Relaxed structures: RbK2Cl3

The amount of Ba in RbK2Cl3 was varied, by putting it in place of one K atom in cells of 30 and 12 atoms. In each cell the atoms and the lattice relaxed.

RbK2Cl3 (Immm), relaxed in PBEsol (VASP):
{"group": "Immm", "cell": {"a": 4.483, "b": 6.366, "c": 13.477}, "sites": [["Cl", "2d", 0, 0.5, 0], ["Cl", "4j", 0, 0.5, 0.3262], ["K", "4i", 0, 0, 0.3339], ["Rb", "2a", 0, 0, 0]]}

Ba substituting for K in RbK2Cl3 (Immm), 10% Ba, relaxed in r2SCAN (VASP):
30
Lattice="-6.8565 -3.2499 -6.8691 -6.8565 -3.2499 6.8691 -9.141 6.4979 0" pbc="T T T"
Rb -15.964 3.206 -6.842
K -13.692 0.052 -4.616
Cl -9.125 -3.233 -4.478
K -9.142 -0.001 -4.527
Cl -13.712 3.248 -4.446
Cl -15.991 -0.141 -2.392
Cl -11.461 -0.019 -2.408
Cl -6.822 0.017 -2.408
K -11.355 -3.257 -2.282
K -6.854 -3.226 -2.27
K -11.429 3.225 -2.27
Cl -13.792 -3.252 -0.093
Rb -9.142 -0.001 -0.078
Cl -9.137 -3.235 0.019
Rb -18.317 0.04 0.027
Rb -13.679 0.032 0.041
Rb -4.605 -0.033 0.041
Cl -13.712 3.248 -0.007
Cl -9.146 3.233 0.019
K -11.447 -3.303 2.253
K -15.971 3.186 2.257
K -11.454 3.311 2.257
Cl -16.015 -0.019 2.391
Cl -11.368 -0.004 2.462
Cl -6.915 0.002 2.462
Cl -9.149 -3.111 4.477
Cl -13.712 3.248 4.466
K -13.785 0.005 4.587
Ba -9.142 -0.001 4.582
Cl -11.348 0 6.777

Ba substituting for K in RbK2Cl3 (Immm), 10% Ba, relaxed in PBEsol (VASP):
30
Lattice="-6.8 -3.2228 -6.8102 -6.8 -3.2228 6.8102 -9.0683 6.4492 0" pbc="T T T"
Rb -15.837 3.187 -6.785
K -13.583 0.054 -4.57
K -9.067 0.001 -4.484
Cl -9.053 -3.207 -4.449
Cl -13.601 3.226 -4.419
Cl -15.859 -0.156 -2.361
Cl -11.368 -0.017 -2.377
Cl -6.766 0.02 -2.377
K -11.266 -3.229 -2.265
K -6.799 -3.192 -2.254
K -11.336 3.195 -2.254
Cl -13.696 -3.22 -0.101
Rb -9.067 0.001 -0.078
Cl -9.066 -3.209 0.017
Rb -18.166 0.043 0.026
Rb -13.569 0.035 0.04
Rb -4.566 -0.032 0.04
Cl -13.601 3.226 -0.007
Cl -9.069 3.212 0.017
K -11.352 -3.274 2.24
K -15.843 3.166 2.241
K -11.36 3.286 2.241
Cl -15.882 -0.013 2.362
Cl -11.262 -0.005 2.437
Cl -6.873 0.008 2.437
Cl -9.075 -3.064 4.45
Cl -13.601 3.226 4.437
K -13.669 0.01 4.545
Ba -9.067 0.001 4.539
Cl -11.239 0 6.71

Ba substituting for K in RbK2Cl3 (Immm), 25% Ba, relaxed in r2SCAN (VASP):
12
Lattice="-2.3234 -3.2678 -6.8933 2.3234 3.2678 -6.8933 4.6388 -6.5302 0" pbc="T T T"
Rb 0 0 -13.722
K 2.319 -3.265 -11.523
Cl -0.015 -3.393 -9.336
Cl 4.654 -3.137 -9.336
K 0 0 -9.169
Cl 2.292 -6.532 -6.983
Cl 2.346 0.002 -6.983
Rb 2.319 -3.265 -6.877
K 0 0 -4.663
Cl 0.032 -3.262 -4.378
Cl 4.607 -3.268 -4.378
Ba 2.319 -3.265 -2.266

Ba substituting for K in RbK2Cl3 (Immm), 25% Ba, relaxed in PBEsol (VASP):
12
Lattice="-2.3054 -3.2643 -6.8801 2.3054 3.2643 -6.8801 4.5858 -6.5109 0" pbc="T T T"
Rb 0 0 -13.697
K 2.293 -3.255 -11.477
Cl -0.028 -3.432 -9.306
Cl 4.614 -3.079 -9.306
K 0 0 -9.137
Cl 2.186 -6.519 -6.987
Cl 2.4 0.008 -6.987
Rb 2.293 -3.255 -6.881
K 0 0 -4.648
Cl 0.046 -3.259 -4.366
Cl 4.54 -3.252 -4.366
Ba 2.293 -3.255 -2.284
